TiMoReS6 (Cm)

The starting structure is that of MoS2 (R3m), with 1/3 of the Mo replaced by Re and 1/3 of the Mo replaced by Ti in one ordered arrangement.

We optimised the atoms and lattice with plane-wave r2SCAN+D3(BJ) in our DFT code, keeping the symmetry. We then ran the hybrid HSE06+D3(BJ) (our DFT code) and the hybrid HSEsol (our DFT code) on the result. For comparison we relaxed it with rVV10 (our DFT code).

Computing times, on virtual CPUs of a shared AMD EPYC server
Method | k-points | One run
r2SCAN+D3(BJ) (our DFT code) | 10×5×10 | 1.7 min on 2 CPUs
r2SCAN+D3(BJ) (GPAW) | 10×5×10 | not given
rVV10 (our DFT code) | 10×5×10 | 2.4 min on 1 CPU
OFR2 (VASP) | 10×5×10 | not given
HSE06+D3(BJ) (our DFT code) | 10×5×10 | 2 min on 8 CPUs
HSEsol (our DFT code) | 10×5×10 | 2.2 min on 8 CPUs
One run is the wall time to compute the 9-atom cell from scratch, at fixed geometry with those k-points, plus any analysis of its bands, orbitals and charges, which differs between methods.

The formation energy's elemental references include the S8 molecule. HSE06+D3(BJ) tends to make a metal's bands too wide and its moments too large, so a GGA is often nearer to measurement. HSEsol tends to make a metal's bands too wide and its moments too large, so a GGA is often nearer to measurement. HSEsol is HSE06's screened hybrid on PBEsol in place of PBE. The density of states is a broadened average over interpolated bands, and can be 20% or more from the value at the Fermi level itself. The k-mesh alone can make changes of about 3% in the density of states, so its trend here is hardly resolved.

data_TiMoReS6
_symmetry_space_group_name_H-M 'Cm'
_symmetry_Int_Tables_number 8
_cell_length_a 15.271
_cell_length_b 3.188
_cell_length_c 7.088
_cell_angle_alpha 90
_cell_angle_beta 110.95
_cell_angle_gamma 90
loop_
_atom_site_label
_atom_site_fract_x
_atom_site_fract_y
_atom_site_fract_z
S1 0.3907 0 0.0326
S2 0.5024 0 0.7528
S3 0.7236 0 0.6965
S4 0.8343 0 0.4165
S5 0.0528 0 0.3581
S6 0.1646 0 0.0769
Ti1 0.6639 0 0.327
Mo1 0.3363 0 0.6709
Re1 0.9994 0 0.9988

Property | Method and value
Formation energy (eV/atom) | r2SCAN+D3(BJ) gives −1.091, rVV10 gives −0.985
Volume per atom (Å³) | r2SCAN+D3(BJ) gives 17.90, rVV10 gives 18.53
Density of states at E_F (states/eV per atom) | r2SCAN+D3(BJ) gives 0.17, HSE06+D3(BJ) gives 0.11, rVV10 gives 0.20, HSEsol gives 0.11

It has no band gap in r2SCAN+D3(BJ), and the states at the Fermi level are mainly Ti d and Mo d. It has none in HSE06+D3(BJ) or HSEsol either.